Crystal record: CdSiPCl (P3m1)

This crystal was derived from HgSiPCl (P3m1; itself made from GaSe by substitution) by replacing Hg by Cd.

Method
rev-vdW-DF2: plane-wave DFT (VASP), gave the structure

Computing times, on virtual CPUs of a shared server
Method | k-points | One run
rev-vdW-DF2 (VASP) | 10×10×3 | 3 min on 1 CPU
r2SCAN+rVV10 (VASP) | 10×10×3 | 8.7 min on 2 CPUs
One run is the wall time to compute the 8-atom cell from scratch, at fixed geometry with those k-points, plus any analysis of its bands, orbitals and charges, which differs between methods.

A machine-learned potential finds that this structure, once disturbed, distorts and gains at least 183 meV per atom. The density of states is a broadened average over interpolated bands, and can be 20% or more from the value at the Fermi level itself. The orbitals' densities at the program's own Fermi level add up to more than the rev-vdW-DF2 density of states. Two such values in three are over 10% too low, and some by half. The formation energy's elemental references include orthorhombic P.

Properties
Method | Formation energy (eV/atom) | Volume per atom (Å³) | Density of states at E_F (states/eV per atom)
rev-vdW-DF2 | 0.009 | 24.04 | 0.19

It has no band gap in rev-vdW-DF2.

Structure
data_CdSiPCl
_symmetry_space_group_name_H-M 'P3m1'
_symmetry_Int_Tables_number 156
_cell_length_a 4.043
_cell_length_b 4.043
_cell_length_c 13.584
_cell_angle_alpha 90
_cell_angle_beta 90
_cell_angle_gamma 120
loop_
_atom_site_label
_atom_site_fract_x
_atom_site_fract_y
_atom_site_fract_z
Si1 0.3333 0.6667 0.1132
Si2 0.3333 0.6667 0.3066
P1 0.6667 0.3333 0.372
P2 0.3333 0.6667 0.955
Cl1 0.3333 0.6667 0.5687
Cl2 0.6667 0.3333 0.1346
Cd1 0.6667 0.3333 0.6754
Cd2 0.6667 0.3333 0.8745